Relaxed structures: Ti3W3C5

In Ti3W3C5, one Ti atom in 9 (site 1 of 2) was replaced by V or Hf. All runs used one cell of 33 atoms, in which the atoms and the lattice relaxed.

V substituting for Ti (site 1 of 2) in Ti3W3C5 (Cm), 1 in 9, relaxed in PBEsol:
33
Lattice="0.861 -4.5334 4.9638 0.861 4.5334 4.9638 -7.0201 0 4.9658" pbc="T T T"
W 0.082 0 3.647
W -0.045 -2.956 3.71
W -5.178 0 3.668
W -0.045 2.956 3.71
C -1.766 -3.033 4.981
C -4.376 -1.477 5
C -4.376 1.477 5
C -1.766 3.033 4.981
Ti -3.478 -2.925 6.225
Ti -0.851 -1.593 6.221
Ti -0.851 1.593 6.221
Ti -3.478 2.925 6.225
V -3.682 0 6.311
C -0.017 -3.024 7.431
C -2.646 -1.488 7.408
C -5.276 0 7.426
C -0.037 0 7.425
C -2.646 1.488 7.408
C -0.017 3.024 7.431
W -1.709 0 8.621
W -1.821 -2.943 8.665
W -4.428 -1.576 8.674
W -4.428 1.576 8.674
W -1.821 2.943 8.665
C -6.153 -1.501 9.946
C -6.153 1.501 9.946
Ti -5.239 -2.937 11.194
Ti -5.388 0 11.237
Ti -0.138 0 11.238
Ti -5.239 2.937 11.194
C -4.406 -1.506 12.397
C -1.797 0 12.394
C -4.406 1.506 12.397

Hf substituting for Ti (site 1 of 2) in Ti3W3C5 (Cm), 1 in 9, relaxed in PBEsol:
33
Lattice="0.8778 -4.5689 5.0052 0.8778 4.5689 5.0052 -7.0317 0 4.9853" pbc="T T T"
Ti -1.858 0 1.323
C -0.869 -1.511 2.485
C -0.869 1.511 2.485
W -0.045 -2.959 3.732
W 0.074 0 3.696
W -0.045 2.959 3.732
C -1.753 -3.061 5.019
C 0.873 -1.507 5.02
C 0.873 1.507 5.02
C -1.753 3.061 5.019
Ti -3.466 -2.977 6.27
Ti -0.825 -1.629 6.279
Hf -3.561 0 6.274
Ti -0.825 1.629 6.279
Ti -3.466 2.977 6.27
C -2.613 -1.551 7.514
C -5.316 0 7.483
C -0.004 0 7.495
C -2.613 1.551 7.514
W -1.789 -2.975 8.736
W -4.454 -1.611 8.722
W -1.651 0 8.7
W -4.454 1.611 8.722
W -1.789 2.975 8.736
C -3.544 -3.016 9.983
C -3.544 3.016 9.983
Ti -5.239 -2.941 11.263
Ti -5.384 0 11.321
Ti -5.239 2.941 11.263
C -4.394 -1.513 12.477
C -1.766 0 12.488
C -4.394 1.513 12.477
W -3.444 0 13.667
